Relaxed structures: La2Au

In La2Au, one Au atom in 8 was replaced by Ni, Cu or Ag. All runs used one cell of 24 atoms, in which the atoms and the lattice relaxed.

La2Au (Pnma), relaxed in r2SCAN:
{"group": "Pnma", "cell": {"a": 7.467, "b": 5.183, "c": 9.488}, "sites": [["Au", "4c", 0.2415, 0.75, 0.9091], ["La", "4c", 0.0001, 0.25, 0.8274], ["La", "4c", 0.1498, 0.75, 0.5924]]}

La2Au (Pnma), relaxed in PBEsol:
{"group": "Pnma", "cell": {"a": 7.255, "b": 5.094, "c": 9.378}, "sites": [["Au", "4c", 0.2403, 0.75, 0.9096], ["La", "4c", 0.0021, 0.25, 0.8208], ["La", "4c", 0.1582, 0.75, 0.5899]]}

La2Au (Pnma), relaxed in r2SCAN+rVV10:
{"group": "Pnma", "cell": {"a": 7.379, "b": 5.149, "c": 9.443}, "sites": [["Au", "4c", 0.2416, 0.75, 0.9097], ["La", "4c", 0.0014, 0.25, 0.8245], ["La", "4c", 0.154, 0.75, 0.5917]]}

Ni substituting for Au in La2Au (Pnma), 1 in 8, relaxed in r2SCAN:
24
Lattice="-7.4622 5.16 0.0241 7.4622 5.16 -0.0241 0.0311 5.16 -9.3888" pbc="T T T"
Au 1.887 6.45 -8.542
Au 1.808 11.61 -8.538
La 4.853 11.61 -8.533
La -2.517 11.61 -8.316
La 0.039 8.988 -7.787
La 0.039 14.232 -7.787
La 3.768 8.981 -6.305
La -3.694 9.079 -6.281
La 0.98 11.61 -5.585
Au -1.889 6.45 -5.533
La 1.148 6.45 -5.537
Ni -1.983 11.61 -5.411
La -1.138 3.796 -3.898
Au 1.915 3.841 -3.856
La -1.138 9.104 -3.898
Au 1.915 9.059 -3.856
La 3.826 6.45 -3.185
La -3.707 6.45 -3.058
La 0.02 1.29 -1.642
La -0.002 6.45 -1.638
La -4.817 3.872 -0.858
Au -1.792 3.89 -0.869
La 2.645 3.868 -0.882
Au -1.792 9.01 -0.869

Ni substituting for Au in La2Au (Pnma), 1 in 8, relaxed in PBEsol:
24
Lattice="-7.2745 5.0618 0.0283 7.2745 5.0618 -0.0283 0.0361 5.0618 -9.2719" pbc="T T T"
La 4.785 11.389 -8.452
Au 1.858 6.327 -8.429
Au 1.761 11.389 -8.443
La -2.378 11.389 -8.244
La 0.064 8.807 -7.626
La 0.064 13.972 -7.626
La 3.699 8.773 -6.286
La -3.576 8.944 -6.257
Au -1.86 6.327 -5.462
La 1.02 11.389 -5.502
La 1.152 6.327 -5.436
Ni -1.924 11.389 -5.357
La -1.173 3.702 -3.874
La -1.173 8.953 -3.874
Au 1.868 3.761 -3.816
Au 1.868 8.894 -3.816
La 3.69 6.327 -3.079
La -3.613 6.327 -2.964
La 0.003 1.265 -1.666
La -0.009 6.327 -1.681
La 2.526 3.79 -0.854
La -4.748 3.802 -0.826
Au -1.736 3.822 -0.846
Au -1.736 8.832 -0.846

Ni substituting for Au in La2Au (Pnma), 1 in 8, relaxed in r2SCAN+rVV10:
24
Lattice="-7.3805 5.1242 0.0237 7.3805 5.1242 -0.0237 0.0305 5.1242 -9.3403" pbc="T T T"
Au 1.865 6.405 -8.5
Au 1.797 11.529 -8.503
La 4.834 11.529 -8.495
La -2.464 11.529 -8.282
La 0.052 8.927 -7.718
La 0.052 14.132 -7.718
La 3.741 8.911 -6.299
La -3.64 9.023 -6.276
La 1.001 11.529 -5.553
Au -1.868 6.405 -5.498
La 1.16 6.405 -5.496
Ni -1.961 11.529 -5.39
La -1.16 3.76 -3.885
La -1.16 9.051 -3.885
Au 1.89 3.811 -3.843
Au 1.89 8.999 -3.843
La 3.763 6.405 -3.138
La -3.671 6.405 -3.016
La 0.007 1.281 -1.655
La -0.01 6.405 -1.657
La 2.587 3.84 -0.874
Au -1.773 3.868 -0.854
Au -1.773 8.942 -0.854
La -4.793 3.846 -0.85

Cu substituting for Au in La2Au (Pnma), 1 in 8, relaxed in r2SCAN:
24
Lattice="-7.4643 5.1714 -0.0026 7.4643 5.1714 0.0026 -0.0033 5.1714 -9.43" pbc="T T T"
Au 1.805 6.464 -8.572
Au 1.805 11.636 -8.572
La 4.848 11.636 -8.562
La -2.611 11.636 -8.453
La -0.003 9.048 -7.798
La -0.003 14.224 -7.798
La -3.73 9.045 -6.348
La 3.735 9.055 -6.345
Au -1.902 6.464 -5.561
La 1.14 6.464 -5.561
Cu -1.947 11.636 -5.58
La 1.017 11.636 -5.598
La -1.126 3.831 -3.872
Au 1.919 3.864 -3.858
La -1.126 9.098 -3.872
Au 1.919 9.065 -3.858
La -3.726 6.464 -3.088
La 3.767 6.464 -3.134
La 0.002 1.293 -1.641
La -0.006 6.464 -1.629
La -4.836 3.882 -0.874
Au -1.804 3.902 -0.857
La 2.628 3.875 -0.872
Au -1.804 9.027 -0.857

Cu substituting for Au in La2Au (Pnma), 1 in 8, relaxed in PBEsol:
24
Lattice="-7.2805 5.0697 0.0026 7.2805 5.0697 -0.0026 0.0033 5.0697 -9.307" pbc="T T T"
Au 1.757 6.337 -8.456
Au 1.775 11.407 -8.472
La 4.799 11.407 -8.472
La -2.494 11.407 -8.363
La 0.02 8.876 -7.635
La 0.02 13.938 -7.635
La -3.616 8.891 -6.319
La 3.665 8.853 -6.321
Au -1.865 6.337 -5.481
La 1.153 6.337 -5.46
Cu -1.89 11.407 -5.506
La 1.062 11.407 -5.508
La -1.158 3.742 -3.849
Au 1.871 3.784 -3.814
La -1.158 8.932 -3.849
Au 1.871 8.89 -3.814
La -3.64 6.337 -2.983
La 3.661 6.337 -3.039
La -0.013 1.267 -1.673
La -0.012 6.337 -1.67
La -4.77 3.808 -0.84
Au -1.755 3.831 -0.841
La 2.511 3.796 -0.842
Au -1.755 8.843 -0.841

Cu substituting for Au in La2Au (Pnma), 1 in 8, relaxed in r2SCAN+rVV10:
24
Lattice="-7.3854 5.1321 -0.0007 7.3854 5.1321 0.0007 -0.0009 5.1321 -9.382" pbc="T T T"
Au 1.785 6.415 -8.529
Au 1.796 11.547 -8.536
La 4.832 11.547 -8.524
La -2.559 11.547 -8.414
La 0.009 8.981 -7.734
La 0.009 14.113 -7.734
La -3.679 8.981 -6.339
La 3.707 8.982 -6.338
Cu -1.923 11.547 -5.55
La 1.036 11.547 -5.567
Au -1.879 6.415 -5.525
La 1.155 6.415 -5.523
La -1.145 3.795 -3.862
La -1.145 9.036 -3.862
Au 1.895 3.832 -3.843
Au 1.895 8.998 -3.843
La 3.718 6.415 -3.092
La -3.692 6.415 -3.045
La -0.006 1.283 -1.655
La -0.012 6.415 -1.648
La 2.574 3.845 -0.862
La -4.811 3.853 -0.863
Au -1.786 3.874 -0.849
Au -1.786 8.956 -0.849

Ag substituting for Au in La2Au (Pnma), 1 in 8, relaxed in r2SCAN:
24
Lattice="-7.4658 5.1969 -0.0163 7.4658 5.1969 0.0163 -0.0211 5.1969 -9.4932" pbc="T T T"
Au 1.766 6.496 -8.631
La -2.658 11.693 -8.65
Au 1.787 11.693 -8.62
La 4.835 11.693 -8.615
La -0.024 9.095 -7.848
La -0.024 14.291 -7.848
La -3.758 9.044 -6.411
La 3.708 9.145 -6.395
Au -1.918 6.496 -5.615
La 1.137 6.496 -5.609
Ag -1.945 11.693 -5.65
La 1.115 11.693 -5.619
La -1.115 3.909 -3.857
Au 1.933 3.893 -3.877
La -1.115 9.083 -3.857
Au 1.933 9.099 -3.877
La -3.739 6.496 -3.121
La 3.71 6.496 -3.076
La -0.01 1.299 -1.647
La -0.004 6.496 -1.625
La -4.858 3.895 -0.886
Au -1.808 3.897 -0.858
La 2.608 3.9 -0.87
Au -1.808 9.096 -0.858

Ag substituting for Au in La2Au (Pnma), 1 in 8, relaxed in PBEsol:
24
Lattice="-7.2498 5.1059 -0.0128 7.2498 5.1059 0.0128 -0.0162 5.1059 -9.3803" pbc="T T T"
La -2.518 11.488 -8.566
Au 1.705 6.382 -8.533
Au 1.733 11.488 -8.526
La 4.765 11.488 -8.532
La -0.004 8.941 -7.695
La -0.004 14.035 -7.695
La -3.631 8.887 -6.396
La 3.619 8.984 -6.384
Ag -1.899 11.488 -5.575
Au -1.867 6.382 -5.534
La 1.168 6.382 -5.522
La 1.151 11.488 -5.526
La -1.145 3.836 -3.84
Au 1.887 3.829 -3.836
La -1.145 8.929 -3.84
Au 1.887 8.935 -3.836
La -3.647 6.382 -3.014
La 3.594 6.382 -2.975
La -0.022 1.276 -1.688
La -0.017 6.382 -1.674
La -4.779 3.827 -0.848
Au -1.748 3.828 -0.847
La 2.471 3.832 -0.835
Au -1.748 8.937 -0.847

Ag substituting for Au in La2Au (Pnma), 1 in 8, relaxed in r2SCAN+rVV10:
24
Lattice="-7.3755 5.1615 -0.0127 7.3755 5.1615 0.0127 -0.0164 5.1615 -9.4489" pbc="T T T"
Au 1.749 6.452 -8.596
La -2.59 11.613 -8.611
Au 1.769 11.613 -8.586
La 4.812 11.613 -8.582
La -0.01 9.032 -7.787
La -0.01 14.194 -7.787
La -3.7 8.982 -6.407
La 3.676 9.083 -6.394
Au -1.89 6.452 -5.58
La 1.159 6.452 -5.576
Ag -1.924 11.613 -5.615
La 1.131 11.613 -5.587
Au 1.911 3.867 -3.864
Au 1.911 9.037 -3.864
La -1.131 3.88 -3.848
La -1.131 9.023 -3.848
La -3.702 6.452 -3.076
La 3.658 6.452 -3.033
La -0.017 1.29 -1.666
La -0.012 6.452 -1.646
La -4.829 3.869 -0.871
Au -1.786 3.87 -0.852
La 2.546 3.873 -0.859
Au -1.786 9.034 -0.852
